Crystal record: SnReS3Se (C2/m)

SnReS3Se was built from SnMoS3Se (C2/m; itself made from MoS2 by substitution) by replacing Mo by Re.

Method
The geometry is from r2SCAN+D3(BJ) (VASP, 450 eV cutoff) under symmetry constraints. Single-point runs followed with SG4 (VASP). Values from rev-vdW-DF2 (VASP) follow a separate relaxation.

Computing times, on virtual CPUs of a shared Intel Xeon server
Method | k-points | One run
r2SCAN+D3(BJ) (VASP) | 8×5×8 | not given
r2SCAN+D3(BJ) (GPAW) | 8×5×8 | 47 min on 8 CPUs
rev-vdW-DF2 (VASP) | 8×5×8 | not given
SG4 (VASP) | 8×5×8 | not given
One run is the wall time to compute the 12-atom cell from scratch, at fixed geometry with those k-points, plus any analysis of its bands, orbitals and charges, which differs between methods.

The formation energy's elemental references include the S8 molecule. SG4 is a GGA for solids, built on the semiclassical atom's expansion to fourth order. The density of states is a broadened average over interpolated bands, and can be 20% or more from the value at the Fermi level itself.

Structure
The crystal is monoclinic, C2/m (No. 12), with a = 24.737 Å, b = 3.332 Å, c = 6.276 Å, β = 104.1°. Its sites are S 4i (0.0648, 0, 0.434), 4i (0.1943, 0, 0.569), 4i (0.3128, 0, 0.003); Se 4i (0.4401, 0, 0.122); Re 4i (0.1270, 0, 0.788); Sn 4i (0.6310, 0, 0.307).

Properties
Property | r2SCAN+D3(BJ) | rev-vdW-DF2 | SG4
Formation energy (eV/atom) | −0.290 | −0.280 | n/a
Volume per atom (Å³) | 20.90 | 20.93 | n/a
Density of states within 0.4 eV of E_F (states/eV per atom) | 0.21 | 0.31 | 0.26

It has no band gap in r2SCAN+D3(BJ), and the states at the Fermi level are mainly Re d and S p.